Computed properties of Co5NiGe3Si3 (Imm2)

The starting structure is that of CoSi (Pm-3m), with 1/2 of the Si replaced by Ge and 1/6 of the Co replaced by Ni in one ordered arrangement.

Method
PBEsol: plane-wave DFT (VASP), gave the structure
SevenNet-l3i5: machine-learned potential, relaxed for itself
r2SCAN: meta-GGA DFT (VASP), at the PBEsol geometry
LDA: all-electron DFT (FLEUR), at the PBEsol geometry

Computing times, on virtual CPUs of a shared Intel Xeon server
Method | k-points | One run
PBEsol (VASP) | 7×7×7 | not given
LDA (FLEUR) | 7×7×7 | 34 min on 8 CPUs
r2SCAN (VASP) | 7×7×7 | not given
SevenNet-l3i5 | n/a | under 1 s on 1 CPU
One run is the wall time to compute the 12-atom cell from scratch, at fixed geometry with those k-points, plus any analysis of its bands, orbitals and charges, which differs between methods.

The density of states is a broadened average over interpolated bands, and can be 20% or more from the value at the Fermi level itself. Bulk Co5NiGe3Si3 was computed with parallel spins. At its relaxed geometry under PBEsol, one antiparallel start ends within 15 meV per magnetic atom, so the true order is left open.

Structure
The crystal is orthorhombic (Imm2). Its primitive cell in POSCAR format:
Co5NiGe3Si3
1.0
-3.9888 0 0
0 0 -5.635
1.9944 -6.0171 -2.8175
Si Co Ni Ge
3 5 1 3
Direct
0 0.2517 0
0.6674 0.5819 0.3349
0.3326 0.9167 0.6651
0.1699 0.8294 0.3398
0.1658 0.3344 0.3316
0.5 0.5006 0
0.8342 0.666 0.6684
0.8301 0.1692 0.6602
0.5 0 0
0 0.7526 0
0.3336 0.4151 0.6673
0.6664 0.0824 0.3327

Properties
Method | Formation energy (eV/atom) | Spin moment per atom (μB) | Volume per atom (Å³) | Density of states within 0.4 eV of E_F (states/eV per atom)
PBEsol | −0.275 | 0.19 | 11.27 | 0.69
SevenNet-l3i5 | −0.229 | n/a | 11.68 | n/a
r2SCAN | n/a | 0.31 | n/a | 0.43
LDA | n/a | 0.12 | n/a | 0.78

It has no band gap in PBEsol, and the states at the Fermi level are mainly Co d.

Stability
At 0 K, SevenNet-l3i5 finds it unstable, with imaginary vibration at the zone centre (down to 59i cm⁻¹).